Relaxed structures: Li2GaAlTe4

The amount of Br in Li2GaAlTe4 was varied, by putting it in place of one Te atom in cells of 32 and 8 atoms. In each cell the atoms and the lattice relaxed.

Li2GaAlTe4 (I-4), relaxed in PBE (GPAW):
{"group": "I-4", "cell": {"a": 6.41, "c": 11.946}, "sites": [["Al", "2d", 0, 0.5, 0.75], ["Ga", "2b", 0, 0, 0.5], ["Li", "2a", 0, 0, 0], ["Li", "2c", 0, 0.5, 0.25], ["Te", "8g", 0.2338, 0.7495, 0.626]]}

Br substituting for Te in Li2GaAlTe4 (I-4), 6.25% Br, relaxed in PBE (GPAW):
32
Lattice="6.381 -6.3603 0.0215 -6.4124 -6.3915 -0.0653 -0.0661 6.3351 -12.088" pbc="T T T"
Ga 3.109 3.16 -12.063
Ga -3.15 3.069 -11.961
Te -4.75 -1.544 -10.66
Te -1.761 -4.785 -10.619
Te 1.648 -1.549 -10.49
Te -1.546 1.401 -10.464
Li -0.053 -3.197 -9.084
Al -3.185 -0.091 -9.063
Li 0.015 3.201 -9.06
Al 3.132 0.045 -9.028
Te 1.54 -4.939 -7.607
Te 4.751 -1.471 -7.566
Te -1.661 -1.598 -7.51
Te 1.593 1.547 -7.48
Li 3.107 -3.183 -6.154
Ga -0.073 -6.405 -6.073
Ga -0.039 -0.031 -6.086
Li -3.218 -3.256 -5.96
Te 4.726 -4.824 -4.618
Te 1.498 -1.593 -4.565
Te 1.403 -8.024 -4.525
Te -1.497 -4.807 -4.468
Al -0.251 -9.599 -3.218
Li -3.343 -6.352 -3.038
Li 3.137 -6.437 -2.999
Al 0.022 -3.165 -3.026
Br -5.14 -4.666 -1.852
Te -1.641 -8.082 -1.58
Te -1.564 -1.688 -1.559
Te 1.603 -4.668 -1.521
Li -0.033 -12.688 -0.159
Li 0.063 -6.452 -0.051

Br substituting for Te in Li2GaAlTe4 (I-4), 25% Br, spin-polarized, relaxed in PBE (GPAW):
8
Lattice="-0.0733 -6.1615 -0.149 -6.4301 -0.0713 -0.3162 -3.4776 2.9081 -6.4744" pbc="T T T"
Ga -6.61 -0.318 -6.495
Te -8.133 1.501 -5.097
Te -4.897 -1.76 -4.919
Al -6.703 -3.197 -3.671
Li -3.411 -0.051 -3.264
Br -5.301 -4.667 -2.262
Te -1.66 -1.628 -1.698
Li -6.387 -0.134 -0.436
